Relaxed structures: Al4N3F3

Films of Al4N3F3 with (100) faces were cut to different thicknesses. Each has the bulk's composition, and bare surfaces. Indices refer to the conventional cell of the ordered crystal (C2). The in-plane lattice was held at the bulk's, and all atoms relaxed.

Al4N3F3 (C2), relaxed in PBE (Quantum ESPRESSO):
{"group": "C2", "cell": {"a": 9.5, "b": 4.64, "c": 5.273, "beta": 120.37}, "sites": [["Al", "4c", 0.0702, 0.2692, 0.784], ["Al", "4c", 0.1508, 0.7808, 0.3319], ["F", "2b", 0, 0.939, 0.5], ["F", "4c", 0.2016, 0.5497, 0.0556], ["N", "2a", 0, 0.0136, 0], ["N", "4c", 0.1384, 0.424, 0.4913]]}

The (100) surface of Al4N3F3 (C2), 4.1 Å film, relaxed in PBE (Quantum ESPRESSO):
10
Lattice="4.64 0 0 0 5.2728 0 0 0 16.3028" pbc="T T F"
F 4.364 1.825 6.565
N 0.386 4.385 6.956
Al 3.478 3.435 7.076
Al 0.951 0.88 7.589
N 2.225 2.401 8.151
F 2.616 5.037 8.151
Al 0.951 3.921 8.714
Al 3.478 1.366 9.227
N 0.386 0.416 9.347
F 4.364 2.976 9.738

The (100) surface of Al4N3F3 (C2), 8.2 Å film, relaxed in PBE (Quantum ESPRESSO):
20
Lattice="4.64 0 0 0 5.2728 0 0 0 20.3956" pbc="T T F"
F 4.606 1.47 6.244
Al 3.702 2.82 7.024
N 0.197 4.127 7.391
Al 0.88 0.561 7.656
N 2.293 1.972 7.78
F 2.301 4.842 8.62
Al 1.122 3.172 8.746
N 0.22 1.457 9.256
Al 3.027 1.207 9.41
F 2.533 2.993 10.197
F 0.213 4.208 10.198
Al 0.707 0.722 10.986
N 2.54 0.472 11.14
Al 3.442 4.029 11.649
F 4.621 2.36 11.776
N 4.613 5.229 12.615
Al 3.2 1.368 12.739
N 2.517 3.075 13.005
Al 1.382 4.382 13.372
F 2.286 0.459 14.152

The (100) surface of Al4N3F3 (C2), 12.3 Å film, relaxed in PBE (Quantum ESPRESSO):
30
Lattice="4.64 0 0 0 5.2728 0 0 0 24.4885" pbc="T T F"
F 4.441 1.792 6.445
N 0.393 4.378 7.047
Al 3.586 3.307 7.081
Al 0.928 0.873 7.576
N 2.269 2.348 8.068
F 2.611 5.023 8.281
Al 1.118 3.875 8.738
N 0.342 0.544 9.326
Al 3.268 1.276 9.381
F 4.386 3.129 9.812
F 2.048 4.092 10.575
Al 0.973 0.595 11.044
N 2.654 1.444 11.121
Al 3.372 3.32 11.638
F 0.274 2.165 12.244
N 4.547 4.801 12.244
Al 3.372 1.009 12.85
N 2.654 2.885 13.367
Al 0.973 3.735 13.445
F 2.048 0.237 13.914
F 4.386 1.2 14.676
Al 3.268 3.053 15.108
N 0.342 3.786 15.163
Al 1.118 0.455 15.75
F 2.611 4.579 16.208
N 2.269 1.981 16.42
Al 0.928 3.457 16.912
Al 3.586 1.022 17.408
N 0.393 5.224 17.441
F 4.441 2.538 18.044

The (100) surface of Al4N3F3 (C2), 16.4 Å film, relaxed in PBE (Quantum ESPRESSO):
40
Lattice="4.64 0 0 0 5.2728 0 0 0 28.5813" pbc="T T F"
F 4.445 1.79 6.44
N 0.398 4.376 7.047
Al 3.591 3.305 7.078
Al 0.931 0.871 7.573
N 2.273 2.347 8.063
F 2.615 5.021 8.279
Al 1.123 3.874 8.74
N 0.345 0.543 9.323
Al 3.269 1.271 9.372
F 4.393 3.133 9.814
F 2.058 4.089 10.577
Al 0.97 0.604 11.042
N 2.654 1.441 11.108
Al 3.391 3.321 11.64
F 0.274 2.158 12.227
N 4.559 4.803 12.255
Al 3.363 1.003 12.819
N 2.664 2.874 13.366
Al 1.012 3.784 13.484
F 2.072 0.2 13.901
F 4.392 1.257 14.68
Al 3.332 2.946 15.097
N 0.344 3.856 15.216
Al 1.043 0.454 15.762
N 2.239 1.927 16.326
F 2.594 4.572 16.354
Al 1.071 3.409 16.942
N 0.334 0.016 17.473
Al 3.29 0.853 17.539
F 4.378 2.641 18.005
F 2.073 3.597 18.767
Al 0.949 0.186 19.209
N 2.665 0.914 19.258
Al 3.443 2.856 19.841
F 0.295 1.709 20.302
N 4.593 4.383 20.518
Al 3.251 0.586 21.008
N 2.718 2.354 21.535
Al 1.271 3.425 21.504
F 2.125 4.94 22.141
